Hf2Co3Ge (P63/mmc)

The starting structure is a calculated one from the Alexandria database (agm002205711).

We optimised the atoms and lattice with plane-wave r2SCAN in our DFT code, keeping the symmetry. We then ran the hybrid HSE06 (our DFT code) on the result. For comparison we relaxed it with PBEsol (our DFT code) and the machine-learned potential MACE-MPA-0.

Computing times, on virtual CPUs of a shared AMD EPYC server
Method | k-points | One run
r2SCAN (our DFT code) | 7×7×4 | 51 s on 1 CPU
r2SCAN (VASP) | 7×7×4 | not given
PBEsol (our DFT code) | 7×7×4 | 31 s on 1 CPU
r2SCAN (our DFT code, second run) | 7×7×4 | 41 s on 1 CPU
HSE06 (our DFT code) | 7×7×4 | 61 s on 8 CPUs
MACE-MPA-0 | n/a | under 1 s on 1 CPU
One run is the wall time to compute the 12-atom cell from scratch, at fixed geometry with those k-points, plus any analysis of its bands, orbitals and charges, which differs between methods.

The properties listed below are for a state with no moment on Co. HSE06 tends to make a metal's bands too wide and its moments too large, so a GGA is often nearer to measurement. The density of states is a broadened average over interpolated bands, and can be 20% or more from the value at the Fermi level itself.

Property | r2SCAN | HSE06 | PBEsol | MACE-MPA-0
Formation energy (eV/atom) | −0.411 | n/a | −0.575 | −0.512
Volume per atom (Å³) | 13.74 | n/a | 13.55 | 14.08
Bulk modulus (GPa) | n/a | n/a | 203 | 178
Density of states within 0.4 eV of E_F (states/eV per atom) | 0.81 | 0.50 | 0.90 | n/a
Shear modulus (GPa) | n/a | n/a | 89 | 73
Debye temperature from elasticity (K) | n/a | n/a | 374 | 341
Highest phonon at Γ (cm⁻¹) | n/a | n/a | 333 | 286

It has no band gap in r2SCAN, and the states at the Fermi level are mainly Co d. It has none in HSE06 either.

At 0 K, PBEsol finds no imaginary vibration at the zone centre.

data_Hf2Co3Ge
_symmetry_space_group_name_H-M 'P63/mmc'
_symmetry_Int_Tables_number 194
_cell_length_a 4.993
_cell_length_b 4.993
_cell_length_c 7.635
_cell_angle_alpha 90
_cell_angle_beta 90
_cell_angle_gamma 120
loop_
_atom_site_label
_atom_site_fract_x
_atom_site_fract_y
_atom_site_fract_z
Co1 0.3422 0.1711 0.25
Ge1 0 0 0
Hf1 0.3333 0.6667 0.062